Computed properties of BaTiWO6 (P312)

BaTiWO6 was modelled from SrPtWO6 (P312) by replacing Sr by Ba, then replacing Pt by Ti.

How was it computed?
r2SCAN: meta-GGA DFT (our DFT code), gave the structure
HSE06: hybrid DFT (our DFT code), relaxed for itself
PBEsol: plane-wave DFT (our DFT code), relaxed for itself

Computing times, on virtual CPUs of a shared AMD EPYC server
Method | k-points | One run
r2SCAN (our DFT code) | 5×5×4 | 29 s on 1 CPU
PBEsol (our DFT code) | 5×5×4 | 18 s on 1 CPU
r2SCAN+rVV10 (our DFT code) | 5×5×4 | 19 s on 1 CPU
MS1 (VASP) | 5×5×4 | not given
DD-RSH-CAM (VASP) | 3×3×2 | not given
HSE06 (our DFT code) | 3×3×3 | 44 s on 1 CPU
One run is the wall time to compute the 9-atom cell from scratch, at fixed geometry with those k-points, plus any analysis of its bands, orbitals and charges, which differs between methods. One run of DD-RSH-CAM (VASP) leaves out the run for its permittivity. Semilocal runs correct the energies, forces and stresses of HSE06 (our DFT code) for a coarse k-mesh, and a single run's time leaves them out.

Spin-orbit coupling is left out of the properties listed below, though the crystal holds W. The HSE06 k-mesh is coarse, which can put its gap about 0.05 eV off.

What does the calculation predict?
Property | r2SCAN | HSE06 | PBEsol
Band gap (eV) | 3.39 | 4.59 | 3.02
Formation energy (eV/atom) | −2.992 | −2.834 | −2.827
Volume per atom (Å³) | 14.84 | 14.80 | 14.60
Bulk modulus (GPa) | n/a | 99 | 97
Harmonic-mean hole mass (m_e) | 1.10 | 1.03 | 1.05
Mean electronic permittivity | 4.17 | n/a | 4.55

In r2SCAN the gap is indirect; the valence edge is mainly O p; the conduction edge is mainly Ti d and W d. The hybrid DD-RSH-CAM in the program VASP disagrees on the band gap, giving 5.99 eV.

What is known of its stability?
At 0 K, r2SCAN finds it unstable, with imaginary vibration at the zone centre (down to 104i cm⁻¹).

Where are the atoms?
The crystal is trigonal (P312). Its primitive cell in extended XYZ format, in Å:
9
Lattice="5.2072 0 0 -2.6036 4.5096 0 0 0 5.686" pbc="T T T"
O 2.079 0.025 1.739
O 4.146 1.788 1.739
O 1.586 2.697 1.739
O 3.621 2.697 3.947
O 3.128 0.025 3.947
O 1.061 1.788 3.947
Ba 0 0 0
W 2.604 1.503 2.843
Ti 0 3.006 2.843

Ba has 6 O at 2.71 Å; Ti has 6 O at 1.96 Å; W has 6 O at 1.92 Å.